Relaxed structures: Zn5S2Se2Te

Films of Zn5S2Se2Te with (11-20) faces were cut to different thicknesses. Each has the bulk's composition, and bare surfaces. Indices refer to the conventional cell of the ordered crystal (R3m). The in-plane lattice was held at the bulk's, and all atoms relaxed.

The (11-20) surface of Zn5S2Se2Te (R3m), 4.0 Å film, relaxed in PBEsol (VASP):
20
Lattice="16.4131 0 0 -0.9598 6.8073 0 0 0 14.9845" pbc="T T F"
Te 1.801 3.682 6.019
Se 8.93 0.225 6.318
Se 5.407 1.915 6.298
S 11.797 2.823 6.493
S 14.609 5.333 6.566
Zn 15.894 3.555 7.102
Zn 6.727 0.165 7.222
Zn 3.191 1.871 7.193
Zn 9.718 2.296 7.19
Zn 12.543 4.799 7.281
Zn 13.023 1.395 7.704
Zn 6.247 3.569 7.762
Zn 2.711 5.274 7.792
Zn 9.238 5.699 7.795
Zn 16.374 0.151 7.882
S 15.089 1.93 8.418
S 11.317 6.227 8.492
Se 8.45 3.629 8.666
Se 4.927 5.318 8.686
Te 2.281 0.278 8.965

The (11-20) surface of Zn5S2Se2Te (R3m), 6.0 Å film, relaxed in PBEsol (VASP):
30
Lattice="16.4131 0 0 -0.9598 6.8073 0 0 0 16.9691" pbc="T T F"
Te 1.834 3.912 6.095
Se 5.562 2.084 6.309
Se 9.073 0.006 6.362
S 11.943 2.699 6.499
S 14.572 5.505 6.538
Zn 3.245 1.913 6.785
Zn 6.772 0.151 6.936
Zn 9.801 2.188 6.93
Zn 15.846 3.667 6.953
Zn 12.495 4.809 7.034
Te 2.23 0.298 8.485
Zn 12.774 1.787 8.485
S 15.12 2.079 8.485
Zn 6.096 3.071 8.485
Se 8.533 3.527 8.485
Zn 2.527 4.828 8.485
Se 4.969 5.294 8.485
Zn 8.988 5.958 8.485
S 11.348 6.214 8.485
Zn 15.058 6.68 8.485
Zn 12.495 4.809 9.935
Zn 6.772 0.151 10.034
Zn 9.801 2.188 10.039
Zn 15.846 3.667 10.016
Zn 3.245 1.913 10.184
S 14.572 5.505 10.431
S 11.943 2.699 10.47
Se 9.073 0.006 10.607
Se 5.562 2.084 10.66
Te 1.834 3.912 10.874

The (11-20) surface of Zn5S2Se2Te (R3m), 7.9 Å film, relaxed in PBEsol (VASP):
40
Lattice="16.4131 0 0 -0.9598 6.8073 0 0 0 18.9536" pbc="T T F"
Te 1.792 3.835 5.923
Se 9.094 0.067 6.334
Se 5.567 2.059 6.263
S 11.934 2.755 6.531
S 14.603 5.465 6.622
Zn 3.257 1.954 6.82
Zn 6.82 0.189 7.014
Zn 9.815 2.214 7.027
Zn 15.896 3.643 7.039
Zn 12.536 4.811 7.206
Zn 2.587 4.895 8.171
Zn 12.789 1.765 8.42
Zn 6.104 3.135 8.36
Zn 9.049 5.943 8.37
Te 2.299 0.328 8.538
S 15.121 2.066 8.523
Se 8.535 3.544 8.541
Se 4.99 5.327 8.507
Zn 15.148 6.717 8.457
S 11.377 6.227 8.579
Se 9.015 0.14 10.413
Se 5.47 1.923 10.447
S 11.857 2.823 10.374
Te 1.819 3.732 10.416
S 14.641 5.469 10.43
Zn 15.628 3.314 10.496
Zn 12.31 5.169 10.533
Zn 9.529 2.539 10.584
Zn 5.624 6.539 10.593
Zn 3.067 1.491 10.783
Zn 13.016 1.408 11.748
Zn 16.376 0.239 11.915
Zn 6.34 3.592 11.94
Zn 9.335 5.618 11.927
Zn 2.777 5.358 12.133
S 15.083 2.061 12.332
S 11.454 6.159 12.423
Se 8.614 3.471 12.62
Se 5.087 5.462 12.691
Te 2.272 0.431 13.03
